Relaxed structures from a DFT study of In on Ba's site in BaTiO3 (P4mm)

They can include metastable forms and reference structures, such as a clean host or a free molecule. Learned potentials proposed many of the starting structures, and made any amorphous part.

A periodic cell (Ba11InO36Ti12, charge +1), relaxed in DD-RSH-CAM:
60
Lattice="-3.972 -7.944 -4.1134 3.972 -7.944 4.1134 -7.944 3.972 4.1134" pbc="T T T"
Ti -2.126 -9.823 -2.181
Ti -5.897 -6.063 -2.173
O -7.987 -5.944 -1.982
O -3.962 -5.925 -1.969
O -1.98 -3.95 -1.999
O -3.916 -9.922 -1.874
O -5.957 -7.881 -1.914
O -1.959 -7.926 -1.945
Ba -7.995 -3.986 -0.054
Ba -0.048 -11.956 -0.048
Ba -3.995 -7.941 0.003
Ba -0.023 -7.934 -0.011
Ba -3.994 -3.98 -0.004
O -1.98 -5.958 0.138
O -5.967 -1.978 0.143
O -1.761 -1.806 0.128
O -1.988 -13.931 0.18
O -5.993 -9.939 0.21
O -1.972 -9.931 0.185
O -10.072 -5.878 0.156
O -5.951 -5.95 0.179
Ti -2.048 -6.019 1.942
Ti -10.029 -2.042 1.938
Ti -6.048 -1.999 1.933
Ti -1.983 -1.979 1.909
Ti -2.017 -10.004 1.964
Ti -5.948 -9.873 1.98
Ti -6.08 -5.919 1.964
O -3.856 -1.952 2.039
O -1.978 -11.86 2.129
O -3.996 -9.952 2.127
O 0.042 -9.921 2.131
O -9.887 -7.979 2.094
O -5.993 -7.989 2.134
O -1.972 -7.903 2.12
O -3.889 -5.95 2.123
O 0.083 -5.977 2.091
O -7.904 -5.937 2.083
O -5.937 -3.963 2.114
O -1.923 -3.885 2.064
O -7.882 -1.985 2.11
O -5.95 0.018 2.105
O -6.076 -11.957 2.226
O -7.934 -10.086 2.289
Ba 0.043 -7.965 4.046
Ba -3.958 -3.953 3.963
Ba -3.978 -7.939 4.074
Ba 0.003 -3.984 4.068
Ba -7.976 0.013 4.06
Ba -3.993 0.014 4.067
O -5.987 -5.974 4.211
O -1.941 -5.938 4.234
O -5.901 -1.983 4.239
O -5.952 -9.941 4.296
Ti -6.035 -6.044 6.003
Ti -1.909 -6.029 6.02
Ti -6.024 -1.907 6.038
O -3.976 -5.94 6.194
O -5.865 -4.004 6.256
In -4.024 -4.124 7.31

A periodic cell (Ba11InO36Ti12, net moment 1 μB), relaxed in DD-RSH-CAM:
60
Lattice="-3.972 -7.944 -4.1134 3.972 -7.944 4.1134 -7.944 3.972 4.1134" pbc="T T T"
Ti -5.918 -6.04 -2.204
O -1.968 -11.935 -2.004
O -3.939 -9.955 -1.968
O -5.982 -7.912 -1.967
O -1.947 -7.939 -1.966
O -7.957 -5.946 -2.001
O -3.958 -5.921 -1.973
O -1.971 -3.946 -2.011
Ba -3.986 -7.945 -0.051
Ba -7.98 -3.989 -0.052
Ba -3.989 -3.981 -0.028
O -9.91 -5.983 0.15
O -5.955 -1.982 0.149
O -2.004 -2.004 0.136
O -2.01 -13.88 0.151
O -5.95 -9.922 0.184
O -1.988 -9.924 0.163
O -5.957 -5.96 0.167
O -1.984 -5.959 0.151
Ti -2.022 -9.974 1.944
Ti -6.03 -5.958 1.95
Ti -2.045 -5.991 1.936
Ti -10.031 -5.906 1.909
Ti -10.002 -2.055 1.911
Ti -6.011 -2.008 1.937
Ti -2.005 -1.99 1.901
Ti -5.952 -9.896 1.962
O -1.972 -11.871 2.124
O -3.962 -9.933 2.121
O 0.038 -9.909 2.104
O -5.956 -7.953 2.127
O -1.972 -7.916 2.123
O -7.893 -5.953 2.117
O -3.929 -5.953 2.12
O 0.051 -5.969 2.104
O -5.939 -3.96 2.113
O -1.963 -3.946 2.117
O -7.902 -1.987 2.109
O -3.932 -1.973 2.109
O -5.961 0.022 2.11
O -6.006 -11.908 2.169
O -7.909 -9.988 2.17
O 2.068 -7.936 2.171
Ba -3.974 -3.964 4.023
Ba -7.98 -7.969 4.057
Ba 0.02 -7.958 4.059
Ba -3.975 -7.941 4.079
Ba -7.96 -3.975 4.074
Ba -0.005 -3.977 4.074
Ba -7.977 0.019 4.052
Ba -3.987 -0.004 4.073
O -5.929 -9.906 4.269
O -5.951 -5.955 4.262
O -1.972 -5.951 4.271
O -5.949 -1.983 4.262
Ti -6.014 -6.022 6.054
Ti -1.937 -6.006 6.06
Ti -6.023 -1.932 6.054
O -3.952 -5.894 6.276
In -3.986 -3.994 7.491

A periodic cell (Ba11InO36Ti12, charge -1), relaxed in DD-RSH-CAM:
60
Lattice="-3.972 -7.944 -4.1134 3.972 -7.944 4.1134 -7.944 3.972 4.1134" pbc="T T T"
Ti -6.01 -5.985 -2.168
O -1.972 -11.938 -1.986
O -7.909 -5.944 -1.982
O -1.968 -3.96 -1.989
O -3.94 -9.96 -1.944
O -5.985 -7.928 -1.945
O -1.939 -7.942 -1.942
O -3.937 -5.91 -1.947
Ba -0.039 -11.936 -0.035
Ba -4.001 -7.931 -0.033
Ba -0.029 -7.93 -0.025
Ba -7.994 -3.967 -0.034
Ba -4.003 -3.962 -0.018
O -2.027 -13.864 0.172
O -5.945 -9.911 0.16
O -1.981 -9.929 0.166
O -9.896 -5.987 0.172
O -5.959 -5.947 0.17
O -1.98 -5.946 0.166
O -5.949 -1.978 0.159
O -2.023 -2.014 0.174
Ti -6.028 -9.941 1.944
Ti -10.03 -5.899 1.938
Ti -10.026 -1.989 1.936
Ti -2.033 -1.961 1.947
Ti -2.049 -9.941 1.957
Ti -6.037 -5.967 1.966
Ti -2.044 -5.948 1.96
Ti -6.023 -1.985 1.958
O -5.918 -11.902 2.077
O -1.974 -11.889 2.138
O -7.9 -9.906 2.078
O -3.928 -9.917 2.126
O 0.048 -9.929 2.113
O 1.987 -7.957 2.079
O -5.94 -7.93 2.128
O -1.961 -7.935 2.13
O -7.896 -5.956 2.134
O -3.921 -5.953 2.133
O 0.048 -5.958 2.115
O -5.94 -3.958 2.136
O -1.967 -3.975 2.14
O -7.888 -1.973 2.128
O -3.93 -1.982 2.14
O -5.933 0.016 2.121
Ba -3.991 -7.943 4.082
Ba 0.001 -7.946 4.073
Ba -3.994 -3.96 4.076
Ba -0.023 -3.967 4.089
Ba -7.982 0.041 4.069
Ba -3.997 0.01 4.082
O -5.963 -5.963 4.249
O -5.923 -9.885 4.279
O -1.96 -5.962 4.256
O -5.964 -1.968 4.255
Ti -2.041 -5.958 6.048
Ti -6.019 -5.948 6.045
Ti -6.022 -1.949 6.049
O -3.921 -5.975 6.179
In -4.039 -3.966 8.009
